Computed properties of V3Te2Se4 (Cm)

This crystal was modelled from VTe2 (C2/m) by replacing 66.7% of the Te by Se in an ordered pattern.

VASP relaxed the cell in r2SCAN+D3(BJ), with PBE PAW potentials (V_sv, Se, Te), a 500 eV cutoff, Gaussian smearing of 0.1 eV. A copy was also relaxed with rev-vdW-DF2 (VASP).

Computing times, on virtual CPUs of a shared Intel Xeon server
Method | k-points | One run
r2SCAN+D3(BJ) (VASP) | 10×10×4 | not given
r2SCAN+D3(BJ) (GPAW) | 10×10×4 | 10 min on 8 CPUs
rev-vdW-DF2 (VASP) | 10×10×4 | not given
rMS-RPBEl (VASP) | 10×10×4 | not given
PBEsol+DMFT (w2dynamics) | 10×10×4 | not given
One run is the wall time to compute the 9-atom cell from scratch, at fixed geometry with those k-points, plus any analysis of its bands, orbitals and charges, which differs between methods. DMFT's k-points and times are for primitive cells, which can have fewer atoms, and one run covers its bands and all the iterations of its loop.

The density of states is a broadened average over interpolated bands, and can be 20% or more from the value at the Fermi level itself.

data_V3Te2Se4
_symmetry_space_group_name_H-M 'Cm'
_symmetry_Int_Tables_number 8
_cell_length_a 13.787
_cell_length_b 3.398
_cell_length_c 8.772
_cell_angle_alpha 90
_cell_angle_beta 111.34
_cell_angle_gamma 90
loop_
_atom_site_label
_atom_site_fract_x
_atom_site_fract_y
_atom_site_fract_z
V1 0.0022 0 0.9956
V2 0.3601 0 0.7092
V3 0.6408 0 0.2941
Se1 0.0147 0 0.2927
Se2 0.979 0 0.6953
Se3 0.2858 0 0.3892
Te1 0.6927 0 0.6292
Se4 0.3681 0 0.981
Te2 0.6567 0 0.0137

Property | Method and value
Formation energy (eV/atom) | r2SCAN+D3(BJ) gives −0.652, rev-vdW-DF2 gives −0.592
Volume per atom (Å³) | r2SCAN+D3(BJ) gives 21.26, rev-vdW-DF2 gives 21.16
Density of states within 0.4 eV of E_F (states/eV per atom) | r2SCAN+D3(BJ) gives 0.56, rev-vdW-DF2 gives 0.61

It has no band gap in r2SCAN+D3(BJ), and the states at the Fermi level are mainly V d. Dynamical mean-field theory (PBEsol+DMFT in w2dynamics; U = 4.9 eV and J = 0.64 eV on V d; a static U of 3 eV on Se p and 2 eV on Te p) describes the paramagnet at 600 K. Such results depend on U and J, and some true Mott insulators stay metals. The paramagnet is a Fermi liquid. It has a mass enhancement of 1.4 and no large unscreened d moment.

Its r2SCAN+D3(BJ) energy of mixing from VTe2 and VSe2 in the C2/m structure is −4 meV/atom.